Relaxed structures: LiLuZn

In LiLuZn, a fraction x of the Zn atoms was replaced by Ag. Every composition used one cell of 9 atoms with 3 of these sites, and the atoms and the lattice relaxed.

LiLuZn (P-62m), relaxed in r2SCAN (our DFT code):
{"group": "P-62m", "cell": {"a": 6.764, "c": 4.528}, "sites": [["Li", "3g", 0, 0.2345, 0.5], ["Lu", "3f", 0, 0.5724, 0], ["Zn", "1a", 0, 0, 0], ["Zn", "2d", "1/3", "2/3", 0.5]]}

LiLuZn (P-62m), relaxed in r2SCAN+SOC (our DFT code):
{"group": "P-62m", "cell": {"a": 6.756, "c": 4.523}, "sites": [["Li", "3g", 0, 0.2344, 0.5], ["Lu", "3f", 0, 0.5722, 0], ["Zn", "1a", 0, 0, 0], ["Zn", "2d", "1/3", "2/3", 0.5]]}

LiLuZn (P-62m), relaxed in MS-B86bl (VASP):
{"group": "P-62m", "cell": {"a": 6.776, "c": 4.53}, "sites": [["Li", "3g", 0, 0.2355, 0.5], ["Lu", "3f", 0, 0.5713, 0], ["Zn", "1a", 0, 0, 0], ["Zn", "2d", "1/3", "2/3", 0.5]]}

Li3Lu3Zn2Ag (P-62m), relaxed in PBEsol (our DFT code):
{"group": "P-62m", "cell": {"a": 6.767, "c": 4.464}, "sites": [["Ag", "1a", 0, 0, 0], ["Li", "3g", 0, 0.2335, 0.5], ["Lu", "3f", 0, 0.5668, 0], ["Zn", "2d", "1/3", "2/3", 0.5]]}

Li3Lu3Zn2Ag (P-62m), relaxed in r2SCAN+SOC (our DFT code):
{"group": "P-62m", "cell": {"a": 6.851, "c": 4.475}, "sites": [["Ag", "1a", 0, 0, 0], ["Li", "3g", 0, 0.2351, 0.5], ["Lu", "3f", 0, 0.5692, 0], ["Zn", "2d", "1/3", "2/3", 0.5]]}

Li3Lu3Zn2Ag (P-62m), relaxed in MS-B86bl (VASP):
{"group": "P-62m", "cell": {"a": 6.867, "c": 4.505}, "sites": [["Ag", "1a", 0, 0, 0], ["Li", "3g", 0, 0.2347, 0.5], ["Lu", "3f", 0, 0.5681, 0], ["Zn", "2d", "1/3", "2/3", 0.5]]}

Li3Lu3Zn2Ag (P-62m), relaxed in HSE06 (our DFT code):
{"group": "P-62m", "cell": {"a": 6.929, "c": 4.566}, "sites": [["Ag", "1a", 0, 0, 0], ["Li", "3g", 0, 0.234, 0.5], ["Lu", "3f", 0, 0.5682, 0], ["Zn", "2d", "1/3", "2/3", 0.5]]}

Li3Lu3ZnAg2 (P-6), relaxed in PBEsol (our DFT code):
{"group": "P-6", "cell": {"a": 6.975, "c": 4.276}, "sites": [["Ag", "1d", "1/3", "2/3", 0.5], ["Ag", "1e", "2/3", "1/3", 0], ["Li", "3k", 0.431, 0.0971, 0.5], ["Lu", "3j", 0.0869, 0.7609, 0], ["Zn", "1b", 0, 0, 0.5]]}

Li3Lu3ZnAg2 (P-6), relaxed in HSE06 (our DFT code):
{"group": "P-6", "cell": {"a": 7.131, "c": 4.375}, "sites": [["Ag", "1d", "1/3", "2/3", 0.5], ["Ag", "1e", "2/3", "1/3", 0], ["Li", "3k", 0.4305, 0.0959, 0.5], ["Lu", "3j", 0.0855, 0.7594, 0], ["Zn", "1b", 0, 0, 0.5]]}

LiLuAg (P-62m), relaxed in PBEsol (our DFT code):
{"group": "P-62m", "cell": {"a": 7.144, "c": 4.137}, "sites": [["Ag", "1a", 0, 0, 0], ["Ag", "2d", "1/3", "2/3", 0.5], ["Li", "3g", 0, 0.2381, 0.5], ["Lu", "3f", 0, 0.5817, 0]]}

LiLuAg (P-62m), relaxed in r2SCAN+SOC (our DFT code):
{"group": "P-62m", "cell": {"a": 7.192, "c": 4.185}, "sites": [["Ag", "1a", 0, 0, 0], ["Ag", "2d", "1/3", "2/3", 0.5], ["Li", "3g", 0, 0.2382, 0.5], ["Lu", "3f", 0, 0.5821, 0]]}

LiLuAg (P-62m), relaxed in HSE06 (our DFT code):
{"group": "P-62m", "cell": {"a": 7.278, "c": 4.244}, "sites": [["Ag", "1a", 0, 0, 0], ["Ag", "2d", "1/3", "2/3", 0.5], ["Li", "3g", 0, 0.2381, 0.5], ["Lu", "3f", 0, 0.5813, 0]]}
